Relaxed structures: Sn2SSe

In Sn2SSe, every Sn atom was replaced by Cd or Pb. Each began in the structure of Sn2SSe, and the atoms and the lattice relaxed within its symmetry.

Sn2SSe (Pmn21), relaxed in LDA (CP2K):
{"group": "Pmn2_1", "cell": {"a": 4.014, "b": 11.12, "c": 4.357}, "sites": [["S", "2a", 0, 0.3979, 0.0175], ["Se", "2a", 0, 0.8928, 0.4686], ["Sn", "2a", 0, 0.1388, 0.3889], ["Sn", "2a", 0, 0.6287, 0.1249]]}

Pb2SSe (P4/nmm), relaxed in LDA (CP2K):
{"group": "P4/nmm", "origin": 2, "cell": {"a": 4.181, "c": 11.809}, "sites": [["Pb", "2c", 0.25, 0.25, 0.3793], ["Pb", "2c", 0.25, 0.25, 0.8697], ["S", "2c", 0.25, 0.25, 0.6237], ["Se", "2c", 0.25, 0.25, 0.126]]}

Cd2SSe (Pmn21), held on the lattice of Sn2SSe, relaxed in r2SCAN+rVV10 (our DFT code):
{"group": "Pmn2_1", "cell": {"a": 4.041, "b": 11.385, "c": 4.519}, "sites": [["Cd", "2a", 0, 0.1213, 0.1677], ["Cd", "2a", 0, 0.6067, 0.3638], ["S", "2a", 0, 0.3796, 0.207], ["Se", "2a", 0, 0.8708, 0.2614]]}

Cd2SSe (Pmn21), held on the lattice of Sn2SSe, relaxed in rVV10 (our DFT code):
{"group": "Pmn2_1", "cell": {"a": 4.156, "b": 11.696, "c": 4.521}, "sites": [["Cd", "2a", 0, 0.1161, 0.1639], ["Cd", "2a", 0, 0.6015, 0.3716], ["S", "2a", 0, 0.3801, 0.2023], ["Se", "2a", 0, 0.8709, 0.2622]]}
